Relaxed structures: Ta2TiC3

Films of Ta2TiC3 with (10-10) faces were cut to different thicknesses. Each has the bulk's composition, and bare surfaces. Indices refer to the conventional cell of the ordered crystal (P-3m1). On the cubic axes of the simpler crystal in which Ti and Ta aren't told apart, (10-10) is of the type {211}. The in-plane lattice was held at the bulk's, and all atoms relaxed.

The (10-10) surface of Ta2TiC3 (P-3m1), 5.4 Å film, relaxed in PBE (GPAW):
12
Lattice="3.1408 0 0 0 7.6636 0 0 0 17.5332" pbc="T T F"
C 0 2.72 6.657
Ta 0 6.338 6.766
C 1.57 7.588 7.334
Ti 1.57 3.757 7.409
Ta 0 1.336 8.108
C 0 5.11 8.367
C 1.57 2.554 9.166
Ta 1.57 6.328 9.425
Ti 0 3.907 10.124
C 0 0.076 10.2
Ta 1.57 1.326 10.767
C 1.57 4.943 10.876

The (10-10) surface of Ta2TiC3 (P-3m1), 8.2 Å film, relaxed in PBE (GPAW):
18
Lattice="3.1408 0 0 0 7.6636 0 0 0 20.2531" pbc="T T F"
C 0 2.696 6.682
Ta 0 6.342 6.724
C 1.57 7.585 7.339
Ti 1.57 3.73 7.432
Ta 0 1.319 8.151
C 0 5.121 8.329
C 1.57 2.59 9.189
Ta 1.57 6.348 9.349
C 0 0 10.127
Ti 0 3.832 10.127
Ta 1.57 1.315 10.904
C 1.57 5.073 11.064
C 0 2.542 11.925
Ta 0 6.345 12.102
Ti 1.57 3.934 12.821
C 1.57 0.079 12.915
Ta 0 1.322 13.529
C 0 4.967 13.571

The (10-10) surface of Ta2TiC3 (P-3m1), 10.9 Å film, relaxed in PBE (GPAW):
24
Lattice="3.1408 0 0 0 7.6636 0 0 0 22.973" pbc="T T F"
C 0 2.692 6.689
Ta 0 6.347 6.714
C 1.57 7.582 7.335
Ti 1.57 3.725 7.431
Ta 0 1.319 8.161
C 0 5.119 8.313
C 1.57 2.584 9.192
Ta 1.57 6.348 9.33
Ti 0 3.825 10.139
C 0 7.661 10.128
Ta 1.57 1.315 10.938
C 1.57 5.078 11.058
C 0 2.585 11.915
Ta 0 6.349 12.035
C 1.57 0.002 12.845
Ti 1.57 3.838 12.834
Ta 0 1.315 13.643
C 0 5.079 13.781
C 1.57 2.545 14.66
Ta 1.57 6.344 14.812
Ti 0 3.939 15.542
C 0 0.082 15.638
Ta 1.57 1.316 16.259
C 1.57 4.972 16.284
